Relaxed structures: Mg2SiSe6S

Sheets with different numbers of (0001) layers were taken from layered Mg2SiSe6S, stacked as in the bulk. Each sheet stands free in vacuum, and its atoms and in-plane lattice relaxed.

A sheet of Mg2SiSe6S (R3), 1 layer, relaxed in PBE+D3(BJ) (VASP):
10
Lattice="6.383 0 0 -3.1915 5.5278 0 0 0 16.4585" pbc="T T F"
Se 2.011 0.023 6.498
Se 5.358 1.73 6.498
Se 2.206 3.775 6.498
Si 3.191 1.843 6.991
Mg 0 3.685 7.879
Mg 0 0 8.242
S 3.191 1.843 9.339
Se 1.007 2.154 9.967
Se -1.829 3.579 9.967
Se 0.823 5.323 9.967

A sheet of Mg2SiSe6S (R3), 2 layers, relaxed in PBE+D3(BJ) (VASP):
20
Lattice="6.386 0 0 -3.193 5.5304 0 0 0 23.0115" pbc="T T F"
Se -1.009 1.797 6.479
Se 2.142 3.758 6.479
Se -1.132 5.506 6.479
Si 3.193 1.843 6.896
Mg 0 3.687 8.016
Mg 0 0 8.17
S 3.193 1.843 9.251
Se 1.054 1.955 9.949
Se -2.027 3.64 9.949
Se 0.973 5.466 9.949
Se -0.976 1.933 13.076
Se 2.007 3.719 13.076
Se -1.031 5.409 13.076
Si 0 0 13.585
Mg 3.193 1.843 14.435
Mg 0 3.687 14.823
S 0 0 15.924
Se 4.188 0.326 16.536
Se 1.381 1.74 16.536
Se 4.01 3.464 16.536

A sheet of Mg2SiSe6S (R3), 3 layers, relaxed in PBE+D3(BJ) (VASP):
30
Lattice="6.3836 0 0 -3.1918 5.5284 0 0 0 29.5645" pbc="T T F"
Se -1.011 1.77 6.44
Se 2.165 3.768 6.44
Se -1.153 5.519 6.44
Si 3.192 1.843 6.882
Mg 0 3.686 7.934
Mg 0 0 8.174
S 3.192 1.843 9.234
Se 1.041 2.017 9.911
Se -1.966 3.619 9.911
Se 0.925 5.421 9.911
Se -1.034 1.919 13.061
Se 2.047 3.674 13.061
Se -1.013 5.464 13.061
Si 0 0 13.494
Mg 3.192 1.843 14.57
Mg 0 3.686 14.779
S 0 0 15.836
Se 4.238 0.144 16.523
Se 1.198 1.786 16.523
Se 4.14 3.598 16.523
Se 2.229 0.087 19.655
Se 5.194 1.887 19.655
Se 2.153 3.555 19.655
Si 0 3.686 20.204
Mg 0 0 20.982
Mg 3.192 1.843 21.404
S 0 3.686 22.533
Se 0.801 1.577 23.11
Se -2.227 4.046 23.11
Se 1.426 5.434 23.11
